Crystal record: Y2IrGa3 (P63/mmc)

The starting structure is a calculated one from the Alexandria database (agm002276451).

Structure relaxed by r2SCAN in our DFT code. Also run on that structure: the hybrid HSE06 (our DFT code). Relaxed separately: PBEsol (our DFT code) and the machine-learned potential MACE-MPA-0.

Computing times, on virtual CPUs of a shared AMD EPYC server
Method | k-points | One run
r2SCAN (our DFT code) | 6×6×4 | 45 s on 1 CPU
r2SCAN (VASP) | 6×6×4 | not given
PBEsol (our DFT code) | 6×6×4 | 25 s on 1 CPU
r2SCAN+SOC (our DFT code) | 6×6×4 | 51 s on 2 CPUs
TM (VASP) | 6×6×4 | not given
mBEEF (VASP) | 6×6×4 | not given
HSE06 (our DFT code) | 6×6×4 | 48 s on 6 CPUs
MACE-MPA-0 | n/a | under 1 s on 1 CPU
One run is the wall time to compute the 12-atom cell from scratch, at fixed geometry with those k-points, plus any analysis of its bands, orbitals and charges, which differs between methods.

HSE06 tends to make a metal's bands too wide and its moments too large, so a GGA is often nearer to measurement. The density of states is a broadened average over interpolated bands, and can be 20% or more from the value at the Fermi level itself.

Formation energy (eV/atom): r2SCAN gives −0.831, PBEsol gives −0.786, MACE-MPA-0 gives −0.750
Volume per atom (Å³): r2SCAN gives 18.57, PBEsol gives 18.17, MACE-MPA-0 gives 18.63
Bulk modulus (GPa): PBEsol gives 115, MACE-MPA-0 gives 105
Density of states within 0.4 eV of E_F (states/eV per atom): r2SCAN gives 0.41, HSE06 gives 0.22, PBEsol gives 0.53
Shear modulus (GPa): PBEsol gives 74, MACE-MPA-0 gives 52
Debye temperature from elasticity (K): PBEsol gives 363, MACE-MPA-0 gives 308
Highest phonon at Γ (cm⁻¹): PBEsol gives 260, MACE-MPA-0 gives 222

It has no band gap in r2SCAN. It has none in HSE06 either.

At 0 K, PBEsol finds no imaginary vibration at the zone centre.

The crystal is hexagonal (P63/mmc). Its primitive cell in POSCAR format:
Y2IrGa3
1.0
5.4757 0 0
-2.7379 4.7421 0
0 0 8.5838
Ga Y Ir
6 4 2
Direct
0.8349 0.6698 0.25
0.1651 0.3302 0.75
0.1651 0.8349 0.75
0.8349 0.1651 0.25
0.3302 0.1651 0.25
0.6698 0.8349 0.75
0.3333 0.6667 0.0497
0.6667 0.3333 0.9503
0.6667 0.3333 0.5497
0.3333 0.6667 0.4503
0 0 0
0 0 0.5